Relaxed structures: Mg2Ni3B

One point defect at a time was put into Mg2Ni3B: Mg vacancy; Ni-on-Mg antisite; B-on-Ni antisite. The perfect cell has 24 atoms. Its lattice was held, and the atoms relaxed.

A neutral Mg vacancy in Mg2Ni3B (R-3m), 24-atom cell, relaxed in r2SCAN:
{"group": "R3m", "cell": {"a": 9.671, "c": 10.225}, "sites": [["B", "3a", 0, 0, 0.9967], ["B", "9b", 0.0107, 0.5053, 0.0008], ["Mg", "3a", 0, 0, 0.4091], ["Mg", "9b", 0.0008, 0.5004, 0.6243], ["Mg", "9b", 0.0257, 0.5129, 0.3671], ["Ni", "9b", 0.0818, 0.1636, 0.1706], ["Ni", "9b", 0.1651, 0.0825, 0.8378], ["Ni", "18c", 0.0776, 0.4095, 0.1611]]}

A neutral Mg vacancy in Mg2Ni3B (R-3m), 24-atom cell, relaxed in PBEsol:
{"group": "R3m", "cell": {"a": 9.65, "c": 10.202}, "sites": [["B", "3a", 0, 0, 0.9969], ["B", "9b", 0.007, 0.5035, 0.0002], ["Mg", "3a", 0, 0, 0.4102], ["Mg", "9b", 0.0017, 0.5008, 0.6247], ["Mg", "9b", 0.0205, 0.5102, 0.3677], ["Ni", "9b", 0.0818, 0.1636, 0.1715], ["Ni", "9b", 0.1648, 0.0824, 0.8337], ["Ni", "18c", 0.0782, 0.4102, 0.1622]]}

A neutral Ni-on-Mg antisite in Mg2Ni3B (R-3m), 24-atom cell, relaxed in r2SCAN:
{"group": "R3m", "cell": {"a": 9.671, "c": 10.225}, "sites": [["B", "3a", 0, 0, 0.0031], ["B", "9b", 0.172, 0.3439, 0.3315], ["Mg", "3a", 0, 0, 0.3841], ["Mg", "9b", 0.0036, 0.5018, 0.6266], ["Mg", "9b", 0.0076, 0.5038, 0.3716], ["Ni", "3a", 0, 0, 0.6246], ["Ni", "9b", 0.0832, 0.1665, 0.1709], ["Ni", "9b", 0.1649, 0.0825, 0.8285], ["Ni", "18c", 0, 0.248, 0.5002]]}

A neutral Ni-on-Mg antisite in Mg2Ni3B (R-3m), 24-atom cell, relaxed in PBEsol:
{"group": "R3m", "cell": {"a": 9.65, "c": 10.202}, "sites": [["B", "3a", 0, 0, 0.0032], ["B", "9b", 0.1721, 0.3443, 0.3316], ["Mg", "3a", 0, 0, 0.3838], ["Mg", "9b", 0.0033, 0.5016, 0.6264], ["Mg", "9b", 0.0071, 0.5036, 0.3718], ["Ni", "3a", 0, 0, 0.6248], ["Ni", "9b", 0.0833, 0.1666, 0.1707], ["Ni", "9b", 0.1648, 0.0824, 0.8285], ["Ni", "18c", 0.0001, 0.2479, 0.5002]]}

A neutral B-on-Ni antisite in Mg2Ni3B (R-3m), 24-atom cell, relaxed in r2SCAN:
24
Lattice="-4.8353 2.7917 -3.4082 4.8353 2.7917 -3.4082 0 -5.5834 -3.4082" pbc="T T T"
B -0.009 -1.113 -8.833
Ni -1.222 0.609 -8.457
Ni 1.205 0.609 -8.457
Mg -2.488 -1.407 -7.206
Mg 2.47 -1.407 -7.206
Mg -0.009 2.766 -7.21
B 2.368 1.428 -6.832
B -0.009 -2.955 -6.616
Mg -0.009 -0.131 -6.438
Ni -1.22 -2.133 -5.121
Ni 1.203 -2.133 -5.121
Ni -2.381 0.02 -5.131
Ni 2.363 0.02 -5.131
Ni -1.165 2.298 -5.013
Ni 1.148 2.298 -5.013
Mg -0.009 0.032 -3.851
B 4.827 2.636 -3.499
B 2.45 -1.364 -3.424
Mg -0.009 -2.779 -2.977
Mg -2.439 1.404 -3.007
Mg 2.422 1.404 -3.007
Ni -1.255 -0.714 -1.788
Ni 1.237 -0.714 -1.788
Ni -0.009 1.325 -1.62

A neutral B-on-Ni antisite in Mg2Ni3B (R-3m), 24-atom cell, relaxed in PBEsol:
24
Lattice="-4.8252 2.7858 -3.4008 4.8252 2.7858 -3.4008 0 -5.5717 -3.4008" pbc="T T T"
B -0.009 -1.141 -8.799
Ni -1.217 0.595 -8.448
Ni 1.2 0.595 -8.448
Mg -2.478 -1.403 -7.192
Mg 2.461 -1.403 -7.192
Mg -0.009 2.756 -7.202
B -0.009 5.424 -6.881
B -2.381 1.419 -6.812
B 2.363 1.419 -6.812
B -0.009 -2.928 -6.613
Mg -0.009 -0.123 -6.419
Ni -1.22 -2.124 -5.104
Ni 1.202 -2.124 -5.104
Ni -2.38 0.018 -5.119
Ni 2.362 0.018 -5.119
Ni -0.009 -4.243 -5.02
Ni -1.166 2.299 -5.015
Ni 1.149 2.299 -5.015
Mg -0.009 0.037 -3.841
Mg -0.009 -2.772 -2.971
Mg -2.428 1.402 -3.003
Mg 2.41 1.402 -3.003
Ni -1.249 -0.711 -1.777
Ni 1.231 -0.711 -1.777
